Crystal record: IrCo3Ru2 (P-3m1)

This crystal was derived from IrCo3Ni2 (P-3m1; itself made from Co by substitution) by replacing Ni by Ru.

How was it computed?
The DFT code relaxed the cell in PBEsol, with the DFT code's soft PAW datasets, plane waves to 420 eV, Gaussian smearing of 0.1 eV. A copy was also relaxed with the machine-learned potential PET-OMat-S.

Computing times, on virtual CPUs of a shared Intel Xeon (Granite Rapids) server
Method | k-points | One run
PBEsol | 18×18×4 | 3.5 min on 2 CPUs
PET-OMat-S | n/a | under 1 s on 1 CPU
One run is the wall time to compute the 6-atom cell from scratch, at fixed geometry with those k-points, plus any analysis of its bands, orbitals and charges, which differs between methods.

The density of states is a broadened average over interpolated bands, and can be 20% or more from the value at the Fermi level itself. Bulk IrCo3Ru2 was computed with parallel spins. At its relaxed geometry under PBEsol, the lower of two antiparallel starts ends within 15 meV per magnetic atom, so the true order is left open.

Where are the atoms?
{"space_group": "P-3m1 (No. 164)", "abc_angstrom": [2.615, 2.615, 12.404], "angles": [90, 90, 120], "sites": [["Co", "1a", 0, 0, 0], ["Co", "2d", 0.3333, 0.6667, 0.1547], ["Ru", "2d", 0.6667, 0.3333, 0.3211], ["Ir", "1b", 0, 0, 0.5]]}

What is known of its stability?
At 0 K, PET-OMat-S finds no imaginary vibration at the zone centre. In PBEsol it is unstable against its elements.

What does the calculation predict?
Formation energy (eV/atom): PBEsol gives 0.135, PET-OMat-S gives 0.133
Spin moment per atom (μB): PBEsol gives 0.77
Volume per atom (Å³): PBEsol gives 12.24, PET-OMat-S gives 12.74
Bulk modulus (GPa): PET-OMat-S gives 238
Density of states at E_F (states/eV per atom): PBEsol gives 1.12

It has no band gap in PBEsol, and the states at the Fermi level are mainly Co d and Ru d.